Relaxed structures: TaS2

Sheets with different numbers of (0001) layers were taken from layered TaS2, stacked as in the bulk. Each sheet stands free in vacuum, and its atoms and in-plane lattice relaxed.

A sheet of TaS2 (P-3m1), 2 layers, relaxed in optB88-vdW (CP2K):
6
Lattice="3.3741 0 0 -1.687 2.922 0 0 0 21.8684" pbc="T T F"
S 0 1.948 6.447
Ta 0 0 7.98
S 1.687 0.974 9.506
S 0 1.948 12.363
Ta 0 0 13.889
S 1.687 0.974 15.421

A sheet of TaS2 (P-3m1), 3 layers, relaxed in PBE+D3(BJ) (VASP):
9
Lattice="3.3325 0 0 -1.6662 2.886 0 0 0 27.6419" pbc="T T F"
S 0 1.924 6.481
Ta 0 0 8.032
S 1.666 0.962 9.572
S 0 1.924 12.277
Ta 0 0 13.821
S 1.666 0.962 15.364
S 0 1.924 18.069
Ta 0 0 19.61
S 1.666 0.962 21.161

A sheet of TaS2 (P-3m1), 3 layers, relaxed in optB88-vdW (CP2K):
9
Lattice="3.3744 0 0 -1.6872 2.9224 0 0 0 27.6419" pbc="T T F"
S 0 1.948 6.38
Ta 0 0 7.913
S 1.687 0.974 9.438
S 0 1.948 12.293
Ta 0 0 13.821
S 1.687 0.974 15.349
S 0 1.948 18.204
Ta 0 0 19.729
S 1.687 0.974 21.262

A sheet of TaS2 (P-3m1), 4 layers, relaxed in optB88-vdW (CP2K):
12
Lattice="3.3749 0 0 -1.6874 2.9227 0 0 0 33.4154" pbc="T T F"
S 0 1.948 6.334
Ta 0 0 7.867
S 1.687 0.974 9.392
S 0 1.948 12.232
Ta 0 0 13.76
S 1.687 0.974 15.287
S 0 1.948 18.128
Ta 0 0 19.656
S 1.687 0.974 21.183
S 0 1.948 24.024
Ta 0 0 25.548
S 1.687 0.974 27.081
